Relaxed structures: MgZn2O3

In MgZn2O3, one Zn atom in 12 (site 2 of 2) was replaced by Mn or Ga. All runs used one cell of 36 atoms, in which the atoms and the lattice relaxed.

Mn substituting for Zn (site 2 of 2) in MgZn2O3 (P63mc), 1 in 12, spin-polarized, relaxed in PBE (VASP):
{"group": "P31m", "cell": {"a": 5.715, "c": 15.763}, "sites": [["Mg", "1a", 0, 0, 0.3312], ["Mg", "2b", "1/3", "2/3", 0.3325], ["Mg", "3c", 0, 0.3348, 0.8304], ["Mn", "1a", 0, 0, 0.9996], ["O", "1a", 0, 0, 0.1306], ["O", "1a", 0, 0, 0.4583], ["O", "1a", 0, 0, 0.7956], ["O", "2b", "1/3", "2/3", 0.1277], ["O", "2b", "1/3", "2/3", 0.4592], ["O", "2b", "1/3", "2/3", 0.7942], ["O", "3c", 0, 0.3327, 0.6275], ["O", "3c", 0, 0.3343, 0.2961], ["O", "3c", 0, 0.3393, 0.9574], ["Zn", "1a", 0, 0, 0.6678], ["Zn", "2b", "1/3", "2/3", 0.6668], ["Zn", "2b", "1/3", "2/3", 0.9995], ["Zn", "3c", 0, 0.3327, 0.4996], ["Zn", "3c", 0, 0.3349, 0.1687]]}

Ga substituting for Zn (site 2 of 2) in MgZn2O3 (P63mc), 1 in 12, relaxed in PBE (VASP):
{"group": "P31m", "cell": {"a": 5.72, "c": 15.761}, "sites": [["Ga", "1a", 0, 0, 0.9993], ["Mg", "1a", 0, 0, 0.334], ["Mg", "2b", "1/3", "2/3", 0.3326], ["Mg", "3c", 0, 0.3321, 0.8283], ["O", "1a", 0, 0, 0.1202], ["O", "1a", 0, 0, 0.46], ["O", "1a", 0, 0, 0.7957], ["O", "2b", "1/3", "2/3", 0.1259], ["O", "2b", "1/3", "2/3", 0.459], ["O", "2b", "1/3", "2/3", 0.7978], ["O", "3c", 0, 0.3163, 0.9589], ["O", "3c", 0, 0.3319, 0.2946], ["O", "3c", 0, 0.3341, 0.6295], ["Zn", "1a", 0, 0, 0.6661], ["Zn", "2b", "1/3", "2/3", 0.6673], ["Zn", "2b", "1/3", "2/3", 0.9997], ["Zn", "3c", 0, 0.3341, 0.5007], ["Zn", "3c", 0, 0.3362, 0.1686]]}
